Relaxed structures: KCo2In9

In KCo2In9, one Co atom in 4 was replaced by Fe or Ni. All runs used one cell of 24 atoms, in which the atoms and the lattice relaxed.

KCo2In9 (P6/mmm), relaxed in PBEsol (VASP):
{"group": "P6/mmm", "cell": {"a": 8.712, "c": 4.19}, "sites": [["Co", "2c", "1/3", "2/3", 0], ["In", "3f", 0, 0.5, 0], ["In", "6m", 0.2095, 0.4191, 0.5], ["K", "1a", 0, 0, 0]]}

KCo2In9 (P6/mmm), relaxed in LAK (VASP):
{"group": "P6/mmm", "cell": {"a": 8.952, "c": 4.335}, "sites": [["Co", "2c", "1/3", "2/3", 0], ["In", "3f", 0, 0.5, 0], ["In", "6m", 0.2101, 0.4202, 0.5], ["K", "1a", 0, 0, 0]]}

Fe substituting for Co in KCo2In9 (P6/mmm), 1 in 4, spin-polarized, relaxed in PBEsol (VASP):
{"group": "P-6m2", "cell": {"a": 8.731, "c": 8.377}, "sites": [["Co", "1d", "1/3", "2/3", 0.5], ["Co", "1e", "2/3", "1/3", 0], ["Co", "1f", "2/3", "1/3", 0.5], ["Fe", "1c", "1/3", "2/3", 0], ["In", "3j", 0.5005, 0.001, 0], ["In", "3k", 0.5, 0, 0.5], ["In", "6n", 0.2096, 0.4192, 0.2495], ["In", "6n", 0.4191, 0.2096, 0.2515], ["K", "1a", 0, 0, 0], ["K", "1b", 0, 0, 0.5]]}

Ni substituting for Co in KCo2In9 (P6/mmm), 1 in 4, relaxed in PBEsol (VASP):
{"group": "P-6m2", "cell": {"a": 8.698, "c": 8.443}, "sites": [["Co", "1c", "1/3", "2/3", 0], ["Co", "1d", "1/3", "2/3", 0.5], ["Co", "1f", "2/3", "1/3", 0.5], ["In", "3j", 0.0002, 0.5001, 0], ["In", "3k", 0.0004, 0.5002, 0.5], ["In", "6n", 0.2104, 0.4209, 0.249], ["In", "6n", 0.4177, 0.2089, 0.2527], ["K", "1a", 0, 0, 0], ["K", "1b", 0, 0, 0.5], ["Ni", "1e", "2/3", "1/3", 0]]}

Ni substituting for Co in KCo2In9 (P6/mmm), 1 in 4, relaxed in LAK (VASP):
{"group": "P-6m2", "cell": {"a": 8.931, "c": 8.748}, "sites": [["Co", "1c", "1/3", "2/3", 0], ["Co", "1d", "1/3", "2/3", 0.5], ["Co", "1f", "2/3", "1/3", 0.5], ["In", "3j", 0.0003, 0.5001, 0], ["In", "3k", 0.0008, 0.5004, 0.5], ["In", "6n", 0.2112, 0.4223, 0.2484], ["In", "6n", 0.419, 0.2095, 0.2532], ["K", "1a", 0, 0, 0], ["K", "1b", 0, 0, 0.5], ["Ni", "1e", "2/3", "1/3", 0]]}
